Relaxed structures: CdSnO3

One point defect at a time was put into CdSnO3: O vacancy (4-fold site); Sn vacancy. The perfect cell has 30 atoms. Its lattice was held, and the atoms relaxed.

CdSnO3 (R32), relaxed in r2SCAN:
{"group": "R32", "cell": {"a": 5.569, "c": 14.399}, "sites": [["Cd", "6c", 0, 0, 0.1126], ["O", "9d", 0, 0.6647, 0], ["O", "9e", 0, 0.271, 0.5], ["Sn", "6c", 0, 0, 0.3963]]}

A neutral O vacancy (4-fold site) in CdSnO3 (R32), 30-atom cell, relaxed in r2SCAN:
{"group": "C2", "cell": {"a": 9.646, "b": 5.569, "c": 14.399, "beta": 90.0}, "sites": [["Cd", "4c", 0.0002, 0.9987, 0.8876], ["Cd", "4c", 0.1409, 0.5321, 0.4696], ["Cd", "4c", 0.1667, 0.4992, 0.2267], ["O", "2a", 0, 0.3328, 0], ["O", "4c", 0.0025, 0.3339, 0.6664], ["O", "4c", 0.0303, 0.6331, 0.8337], ["O", "4c", 0.1357, 0.1152, 0.5003], ["O", "4c", 0.1647, 0.8236, 0.6635], ["O", "4c", 0.1669, 0.8343, 0.3344], ["O", "4c", 0.1673, 0.8315, 0.0001], ["O", "4c", 0.168, 0.2267, 0.8332], ["O", "4c", 0.1975, 0.1373, 0.1666], ["Sn", "4c", 0.0012, 0.0057, 0.6078], ["Sn", "4c", 0.1666, 0.4988, 0.9375], ["Sn", "4c", 0.1675, 0.4997, 0.7313]]}

A neutral O vacancy (4-fold site) in CdSnO3 (R32), 30-atom cell, relaxed in PBEsol:
{"group": "C2", "cell": {"a": 9.642, "b": 5.567, "c": 14.394, "beta": 90.0}, "sites": [["Cd", "4c", 0.0003, 0.9987, 0.8877], ["Cd", "4c", 0.1416, 0.5288, 0.4665], ["Cd", "4c", 0.1666, 0.4994, 0.2254], ["O", "2a", 0, 0.3296, 0], ["O", "4c", 0.0002, 0.3377, 0.6653], ["O", "4c", 0.0302, 0.6345, 0.8331], ["O", "4c", 0.1363, 0.117, 0.5002], ["O", "4c", 0.1658, 0.8332, 0.0001], ["O", "4c", 0.1665, 0.8289, 0.3351], ["O", "4c", 0.1674, 0.2257, 0.8325], ["O", "4c", 0.1677, 0.8253, 0.6623], ["O", "4c", 0.1964, 0.1372, 0.1672], ["Sn", "4c", 0.0015, 0.0061, 0.6081], ["Sn", "4c", 0.1666, 0.4988, 0.9375], ["Sn", "4c", 0.1677, 0.5001, 0.7303]]}

A neutral Sn vacancy in CdSnO3 (R32), 30-atom cell, spin-polarized, relaxed in r2SCAN:
29
Lattice="2.7844 4.8228 0 -2.7844 4.8228 0 0 0 14.3985" pbc="T T T"
Sn 0 3.215 0.865
Cd 0 0 1.663
O -0.787 1.918 2.337
O 1.517 3.182 2.337
O -0.73 4.545 2.337
Cd 0 6.43 3.233
Sn 0 3.215 3.883
O 0.687 4.92 4.719
O -1.652 6.591 4.719
O 0.965 7.781 4.719
Cd 0 6.43 6.348
O -0.761 1.463 7.324
O 1.898 3.432 7.324
O -1.137 4.75 7.324
Cd 0 3.215 8.276
Sn 0 0 8.541
O 0.907 1.583 9.617
O -1.867 3.246 9.617
O 0.961 4.817 9.617
Sn 0 6.43 10.475
Cd 0 3.215 11.358
O -0.767 5.141 11.976
O 1.5 6.411 11.976
O -0.733 7.739 11.976
Cd 0 0 12.777
Sn 0 6.43 13.479
O 0.923 1.618 14.352
O -1.845 3.214 14.352
O 0.922 4.813 14.352
